Relaxed structures: TiSe2

A uniaxial stress strained TiSe2 along [11-20]. Positive strain is tensile. The atoms and the rest of the lattice relaxed, so that the only stress is the imposed one.

TiSe2 (P-3m1), relaxed in vdW-DF3-opt2 (Quantum ESPRESSO):
{"group": "P-3m1", "cell": {"a": 3.518, "c": 5.983}, "sites": [["Se", "2d", "1/3", "2/3", 0.2559], ["Ti", "1a", 0, 0, 0]]}

TiSe2 (P-3m1), +1.2% uniaxial strain along [11-20], relaxed in r2SCAN+D3(BJ) (our DFT code):
{"group": "C2/m", "cell": {"a": 6.107, "b": 3.577, "c": 6.019, "beta": 90.27}, "sites": [["Se", "4i", 0.1669, 0.5, 0.2516], ["Ti", "2a", 0, 0, 0]]}

TiSe2 (P-3m1), +1.2% uniaxial strain along [11-20], relaxed in rVV10 (our DFT code):
{"group": "C2/m", "cell": {"a": 6.186, "b": 3.624, "c": 6.042, "beta": 90.26}, "sites": [["Se", "4i", 0.1668, 0.5, 0.2552], ["Ti", "2a", 0, 0, 0]]}

TiSe2 (P-3m1), +1.2% uniaxial strain along [11-20], relaxed in LDA (GPAW):
{"group": "C2/m", "cell": {"a": 5.939, "b": 3.479, "c": 5.767, "beta": 90.24}, "sites": [["Se", "4i", 0.1666, 0.5, 0.2658], ["Ti", "2a", 0, 0, 0]]}

TiSe2 (P-3m1), +1.2% uniaxial strain along [11-20], relaxed in vdW-DF3-opt2 (Quantum ESPRESSO):
{"group": "C2/m", "cell": {"a": 6.079, "b": 3.561, "c": 5.968, "beta": 90.21}, "sites": [["Se", "4i", 0.1665, 0.5, 0.2555], ["Ti", "2a", 0, 0, 0]]}

TiSe2 (P-3m1), +2.4% uniaxial strain along [11-20], relaxed in r2SCAN+D3(BJ) (our DFT code):
{"group": "C2/m", "cell": {"a": 6.093, "b": 3.619, "c": 5.994, "beta": 90.53}, "sites": [["Se", "4i", 0.167, 0.5, 0.2515], ["Ti", "2a", 0, 0, 0]]}

TiSe2 (P-3m1), +2.4% uniaxial strain along [11-20], relaxed in rVV10 (our DFT code):
{"group": "C2/m", "cell": {"a": 6.17, "b": 3.667, "c": 6.024, "beta": 90.53}, "sites": [["Se", "4i", 0.167, 0.5, 0.2549], ["Ti", "2a", 0, 0, 0]]}

TiSe2 (P-3m1), +2.4% uniaxial strain along [11-20], relaxed in LDA (GPAW):
{"group": "C2/m", "cell": {"a": 5.924, "b": 3.52, "c": 5.752, "beta": 90.47}, "sites": [["Se", "4i", 0.1664, 0.5, 0.2653], ["Ti", "2a", 0, 0, 0]]}

TiSe2 (P-3m1), +2.4% uniaxial strain along [11-20], relaxed in vdW-DF3-opt2 (Quantum ESPRESSO):
{"group": "C2/m", "cell": {"a": 6.064, "b": 3.603, "c": 5.951, "beta": 90.54}, "sites": [["Se", "4i", 0.1669, 0.5, 0.2551], ["Ti", "2a", 0, 0, 0]]}

TiSe2 (P-3m1), +3.6% uniaxial strain along [11-20], relaxed in r2SCAN+D3(BJ) (our DFT code):
{"group": "C2/m", "cell": {"a": 6.079, "b": 3.662, "c": 5.973, "beta": 90.78}, "sites": [["Se", "4i", 0.167, 0.5, 0.2511], ["Ti", "2a", 0, 0, 0]]}

TiSe2 (P-3m1), +3.6% uniaxial strain along [11-20], relaxed in rVV10 (our DFT code):
{"group": "C2/m", "cell": {"a": 6.154, "b": 3.71, "c": 6.003, "beta": 90.82}, "sites": [["Se", "4i", 0.1672, 0.5, 0.2546], ["Ti", "2a", 0, 0, 0]]}

TiSe2 (P-3m1), +3.6% uniaxial strain along [11-20], relaxed in LDA (GPAW):
{"group": "C2/m", "cell": {"a": 5.909, "b": 3.562, "c": 5.738, "beta": 90.71}, "sites": [["Se", "4i", 0.1663, 0.5, 0.2648], ["Ti", "2a", 0, 0, 0]]}

TiSe2 (P-3m1), +3.6% uniaxial strain along [11-20], relaxed in vdW-DF3-opt2 (Quantum ESPRESSO):
{"group": "C2/m", "cell": {"a": 6.049, "b": 3.645, "c": 5.934, "beta": 90.82}, "sites": [["Se", "4i", 0.167, 0.5, 0.2547], ["Ti", "2a", 0, 0, 0]]}

TiSe2 (P-3m1), +3.6% uniaxial strain along [11-20], other dimensions held, relaxed in r2SCAN+D3(BJ) (our DFT code):
{"group": "C2/m", "cell": {"a": 6.122, "b": 3.662, "c": 6.041, "beta": 90.0}, "sites": [["Se", "4i", 0.1644, 0.5, 0.7521], ["Ti", "2a", 0, 0, 0]]}

TiSe2 (P-3m1), +3.6% uniaxial strain along [11-20], other dimensions held, relaxed in rVV10 (our DFT code):
{"group": "C2/m", "cell": {"a": 6.203, "b": 3.71, "c": 6.06, "beta": 90.0}, "sites": [["Se", "4i", 0.1645, 0.5, 0.7482], ["Ti", "2a", 0, 0, 0]]}

TiSe2 (P-3m1), +3.6% uniaxial strain along [11-20], other dimensions held, relaxed in LDA (GPAW):
{"group": "C2/m", "cell": {"a": 5.955, "b": 3.562, "c": 5.781, "beta": 90.0}, "sites": [["Se", "4i", 0.1641, 0.5, 0.7377], ["Ti", "2a", 0, 0, 0]]}

TiSe2 (P-3m1), +3.6% uniaxial strain along [11-20], other dimensions held, relaxed in vdW-DF3-opt2 (Quantum ESPRESSO):
{"group": "C2/m", "cell": {"a": 6.094, "b": 3.645, "c": 5.983, "beta": 90.0}, "sites": [["Se", "4i", 0.1643, 0.5, 0.7479], ["Ti", "2a", 0, 0, 0]]}
